Relaxed structures: Tl5F3Br2

In Tl5F3Br2, one F atom in 9 (4-fold site) was replaced by O, S or Cl. All runs used one cell of 30 atoms, in which the atoms and the lattice relaxed.

Tl5F3Br2 (C2/m), relaxed in HSE06 (our DFT code):
{"group": "C2/m", "cell": {"a": 15.161, "b": 4.406, "c": 10.242, "beta": 115.03}, "sites": [["Br", "4i", 0.1572, 0.5, 0.232], ["F", "2d", 0, 0.5, 0.5], ["F", "4i", 0.0568, 0, 0.7774], ["Tl", "2a", 0, 0, 0], ["Tl", "4i", 0.1043, 0, 0.4264], ["Tl", "4i", 0.1415, 0.5, 0.7589]]}

O substituting for F (4-fold site) in Tl5F3Br2 (C2/m), 1 in 9, spin-polarized, relaxed in PBEsol (our DFT code):
30
Lattice="7.4724 -6.3671 0.1291 7.4724 6.3671 0.1291 -4.484 0 8.3829" pbc="T T T"
F 5.662 -2.122 1.603
Tl 4.197 -4.184 1.806
Tl 4.197 -0.06 1.806
Br 8.793 -4.239 1.953
Br 8.793 -0.006 1.953
F 5.474 2.122 1.977
F 12.947 0 2.106
Tl 4.127 4.245 2.087
Br 8.818 4.245 2.132
Tl 7.026 -2.122 3.764
Tl -0.441 0.045 3.792
Tl 7.031 2.078 3.921
F 5.333 -4.223 4.289
F 5.333 -0.022 4.289
F 5.287 4.245 4.414
Tl 3.608 -2.122 4.838
Tl 3.442 1.934 4.769
Tl 10.914 0.188 4.898
Br 9.161 -2.122 6.337
Br 1.65 -4.107 6.616
Br 1.65 -0.138 6.616
F -2.612 0.09 6.617
F 4.86 2.032 6.746
Tl 6.243 -4.111 6.938
O 4.856 -2.122 6.901
Tl 6.243 -0.133 6.938
Tl 6.143 4.245 6.858
Tl 3.188 -2.122 8.388
Tl 2.868 2.216 8.485
Tl 10.34 -0.093 8.615

S substituting for F (4-fold site) in Tl5F3Br2 (C2/m), 1 in 9, spin-polarized, relaxed in PBEsol (our DFT code):
30
Lattice="7.343 -6.3304 -0.0976 7.343 6.3304 -0.0976 -4.6726 0 8.901" pbc="T T T"
Tl 7.38 -2.11 -0.051
Tl 7.518 2.079 -0.044
Tl 0.175 0.032 0.054
F 5.429 -2.11 1.546
Tl 11.112 -2.11 1.497
F 12.727 -0.034 1.486
Tl 11.306 2.076 1.454
Tl 3.963 0.034 1.552
F 5.384 2.144 1.584
Br 8.435 -4.154 2.184
Br 8.435 -0.066 2.184
Br 1.306 -2.11 2.406
Tl 6.591 -2.11 3.72
Tl 6.645 2.2 3.699
Tl -0.698 -0.09 3.796
F 4.619 -4.083 3.986
F 4.619 -0.137 3.986
Tl 10.657 -0.017 4.846
F 5.085 4.22 4.816
Tl 3.314 2.127 4.944
Tl 3.217 -2.11 5.103
Tl 6.339 -4.235 6.321
Tl 6.339 0.015 6.321
Br 1.687 4.22 6.734
F 4.758 1.812 6.947
F -2.585 0.299 7.044
Br 1.257 -4.137 7.097
Br 1.257 -0.084 7.097
Tl 5.797 4.22 7.216
S 5.143 -2.11 7.71

Cl substituting for F (4-fold site) in Tl5F3Br2 (C2/m), 1 in 9, relaxed in PBEsol (our DFT code) (doubtful):
30
Lattice="7.3782 -6.441 -0.2719 7.3782 6.441 -0.2719 -4.9126 0 8.9645" pbc="T T T"
Tl 7.454 2.1 -0.273
Tl 6.969 -2.147 -0.163
Tl 0.076 0.047 -0.001
F 12.644 -0.086 1.039
Tl 11.129 -2.147 1.346
F 5.266 2.233 1.31
Tl 11.201 2.038 1.382
F 5.046 -2.147 1.715
Tl 3.823 0.109 1.654
Br 8.328 -4.166 1.997
Br 8.328 -0.128 1.997
Br 1.233 -2.147 2.238
Tl 6.618 2.24 3.443
Tl 6.576 -2.147 3.65
Tl -0.76 -0.093 3.715
F 4.703 -4.453 4.03
F 4.703 0.159 4.03
Tl 10.602 -0.177 4.591
F 5.236 4.294 4.6
Tl 3.236 -2.147 4.829
Tl 3.224 2.324 4.863
Tl 6.119 0.234 6.325
Br 1.488 -4.32 6.396
Br 1.488 0.026 6.396
Tl -1.259 1.913 6.597
Br 1.364 4.294 6.677
F 4.65 2.174 6.968
Tl -1.328 -2.147 7.199
F -2.729 -0.027 7.24
Cl 4.84 -2.147 7.617

Cl substituting for F (4-fold site) in Tl5F3Br2 (C2/m), 1 in 9, relaxed in r2SCAN (VASP):
30
Lattice="7.4353 -6.6039 -0.1222 7.4353 6.6039 -0.1222 -4.7689 0 8.9577" pbc="T T T"
Tl 6.946 -2.201 -0.011
Tl 11.264 -2.201 1.486
F 12.823 -0.153 1.454
F 5.388 2.355 1.577
Tl 11.495 2.089 1.709
Tl 4.06 0.112 1.831
Br 8.38 -4.273 2.138
Br 1.369 -2.201 2.143
F 5.146 -2.201 2.073
Br 8.38 -0.129 2.138
Tl 6.791 2.368 3.647
Tl -0.644 -0.166 3.769
Tl 6.789 -2.201 3.906
F 4.905 -4.616 4.216
F 4.905 0.214 4.216
F 5.273 4.403 4.742
Tl 10.761 -0.187 4.788
Tl 3.373 -2.201 4.891
Tl 3.326 2.389 4.91
Br 1.635 -4.408 6.506
Br 1.635 0.006 6.506
Tl 6.242 0.273 6.525
Tl -1.193 1.928 6.647
Br 1.533 4.403 6.853
F 4.748 2.245 6.984
F -2.687 -0.044 7.106
Tl -1.342 -2.201 7.216
Cl 4.93 -2.201 7.698
Tl 2.736 -6.543 8.819
Tl 2.736 2.141 8.819
